Relaxed structures: PtCu3

A uniaxial stress strained PtCu3 along [010]. Positive strain is tensile. Indices refer to the conventional cell of the ordered crystal (Pmm2). On the hexagonal axes of the simpler crystal in which Cu and Pt aren't told apart, [010] is of the type <0001>. The atoms and the rest of the lattice relaxed, so that the only stress is the imposed one.

PtCu3 (Pmm2), relaxed in PBEsol (GPAW):
{"group": "Pmm2", "cell": {"a": 2.736, "b": 4.213, "c": 4.352}, "sites": [["Cu", "1a", 0, 0, 0.9879], ["Cu", "1b", 0, 0.5, 0.3475], ["Cu", "1c", 0.5, 0, 0.4824], ["Pt", "1d", 0.5, 0.5, 0.848]]}

PtCu3 (Pmm2), -1% uniaxial strain along [010], relaxed in PBEsol (GPAW):
{"group": "Pmm2", "cell": {"a": 2.753, "b": 4.17, "c": 4.351}, "sites": [["Cu", "1a", 0, 0, 0.9873], ["Cu", "1b", 0, 0.5, 0.3488], ["Cu", "1c", 0.5, 0, 0.4805], ["Pt", "1d", 0.5, 0.5, 0.8492]]}

PtCu3 (Pmm2), -1% uniaxial strain along [010], relaxed in r2SCAN (VASP):
{"group": "Pmm2", "cell": {"a": 2.779, "b": 4.176, "c": 4.344}, "sites": [["Cu", "1a", 0, 0, 0.9849], ["Cu", "1b", 0, 0.5, 0.3516], ["Cu", "1c", 0.5, 0, 0.4774], ["Pt", "1d", 0.5, 0.5, 0.852]]}

PtCu3 (Pmm2), -2% uniaxial strain along [010], relaxed in PBEsol (GPAW):
{"group": "Pmm2", "cell": {"a": 2.773, "b": 4.128, "c": 4.345}, "sites": [["Cu", "1a", 0, 0, 0.9862], ["Cu", "1b", 0, 0.5, 0.3506], ["Cu", "1c", 0.5, 0, 0.4782], ["Pt", "1d", 0.5, 0.5, 0.8509]]}

PtCu3 (Pmm2), -2% uniaxial strain along [010], relaxed in r2SCAN (VASP):
{"group": "Pmm2", "cell": {"a": 2.803, "b": 4.134, "c": 4.331}, "sites": [["Cu", "1a", 0, 0, 0.9827], ["Cu", "1b", 0, 0.5, 0.3545], ["Cu", "1c", 0.5, 0, 0.4738], ["Pt", "1d", 0.5, 0.5, 0.8548]]}

PtCu3 (Pmm2), -3% uniaxial strain along [010], relaxed in PBEsol (GPAW):
{"group": "Pmm2", "cell": {"a": 2.802, "b": 4.086, "c": 4.33}, "sites": [["Cu", "1a", 0, 0, 0.9834], ["Cu", "1b", 0, 0.5, 0.3538], ["Cu", "1c", 0.5, 0, 0.4745], ["Pt", "1d", 0.5, 0.5, 0.8541]]}

PtCu3 (Pmm2), -3% uniaxial strain along [010], relaxed in r2SCAN (VASP):
{"group": "Pmm2", "cell": {"a": 2.834, "b": 4.092, "c": 4.316}, "sites": [["Cu", "1a", 0, 0, 0.9798], ["Cu", "1b", 0, 0.5, 0.3575], ["Cu", "1c", 0.5, 0, 0.4706], ["Pt", "1d", 0.5, 0.5, 0.8579]]}

PtCu3 (Pmm2), -3% uniaxial strain along [010], other dimensions held, relaxed in PBEsol (GPAW):
{"group": "Pmm2", "cell": {"a": 2.737, "b": 4.086, "c": 4.352}, "sites": [["Cu", "1a", 0, 0, 0.9912], ["Cu", "1b", 0, 0.5, 0.3472], ["Cu", "1c", 0.5, 0, 0.4802], ["Pt", "1d", 0.5, 0.5, 0.8472]]}

PtCu3 (Pmm2), -3% uniaxial strain along [010], other dimensions held, relaxed in r2SCAN (VASP):
{"group": "Pmm2", "cell": {"a": 2.759, "b": 4.092, "c": 4.35}, "sites": [["Cu", "1a", 0, 0, 0.9889], ["Cu", "1b", 0, 0.5, 0.3498], ["Cu", "1c", 0.5, 0, 0.4773], ["Pt", "1d", 0.5, 0.5, 0.8498]]}
